Relaxed structures: Pt3Se4Te2

In Pt3Se4Te2, one Pt atom in 12 (site 3 of 3) was replaced by Fe or In. All runs used one cell of 36 atoms, in which the atoms and the lattice relaxed.

Pt3Se4Te2 (P3m1), relaxed in rev-vdW-DF2 (VASP):
{"group": "P3m1", "cell": {"a": 3.892, "c": 15.041}, "sites": [["Pt", "1b", "1/3", "2/3", 0.3381], ["Pt", "1b", "1/3", "2/3", 0.6575], ["Pt", "1b", "1/3", "2/3", 0.9984], ["Se", "1a", 0, 0, 0.421], ["Se", "1c", "2/3", "1/3", 0.2561], ["Se", "1c", "2/3", "1/3", 0.5719], ["Se", "1c", "2/3", "1/3", 0.9129], ["Te", "1a", 0, 0, 0.0929], ["Te", "1a", 0, 0, 0.7512]]}

Fe substituting for Pt (site 3 of 3) in Pt3Se4Te2 (P3m1), 1 in 12, spin-polarized, relaxed in rev-vdW-DF2 (VASP):
{"group": "P3m1", "cell": {"a": 7.737, "c": 15.082}, "sites": [["Fe", "1a", 0, 0, 0.6632], ["Pt", "1a", 0, 0, 0.0003], ["Pt", "1a", 0, 0, 0.3428], ["Pt", "3d", 0.0004, 0.5002, 0.6629], ["Pt", "3d", 0.0007, 0.5004, 0], ["Pt", "3d", 0.5005, 0.001, 0.3433], ["Se", "1b", "1/3", "2/3", 0.5817], ["Se", "1c", "2/3", "1/3", 0.0855], ["Se", "1c", "2/3", "1/3", 0.4296], ["Se", "1c", "2/3", "1/3", 0.7426], ["Se", "3d", 0.1589, 0.3178, 0.7424], ["Se", "3d", 0.1663, 0.3325, 0.4294], ["Se", "3d", 0.1668, 0.3336, 0.0859], ["Se", "3d", 0.3166, 0.1583, 0.5828], ["Te", "1b", "1/3", "2/3", 0.2495], ["Te", "1b", "1/3", "2/3", 0.9042], ["Te", "3d", 0.3328, 0.1664, 0.9049], ["Te", "3d", 0.3336, 0.1668, 0.2487]]}

In substituting for Pt (site 3 of 3) in Pt3Se4Te2 (P3m1), 1 in 12, relaxed in rev-vdW-DF2 (VASP):
{"group": "P3m1", "cell": {"a": 7.819, "c": 15.15}, "sites": [["In", "1a", 0, 0, 0.6568], ["Pt", "1a", 0, 0, 0.0017], ["Pt", "1a", 0, 0, 0.3414], ["Pt", "3d", 0.0012, 0.5006, 0.3393], ["Pt", "3d", 0.5, 0.0001, 0.664], ["Pt", "3d", 0.5007, 0.0013, 0.0033], ["Se", "1b", "1/3", "2/3", 0.5809], ["Se", "1c", "2/3", "1/3", 0.0892], ["Se", "1c", "2/3", "1/3", 0.4219], ["Se", "1c", "2/3", "1/3", 0.7461], ["Se", "3d", 0.1668, 0.3336, 0.0862], ["Se", "3d", 0.1676, 0.3351, 0.425], ["Se", "3d", 0.1766, 0.3531, 0.751], ["Se", "3d", 0.3589, 0.1795, 0.5753], ["Te", "1b", "1/3", "2/3", 0.2458], ["Te", "1b", "1/3", "2/3", 0.9107], ["Te", "3d", 0.3331, 0.1665, 0.2483], ["Te", "3d", 0.3347, 0.1673, 0.9092]]}
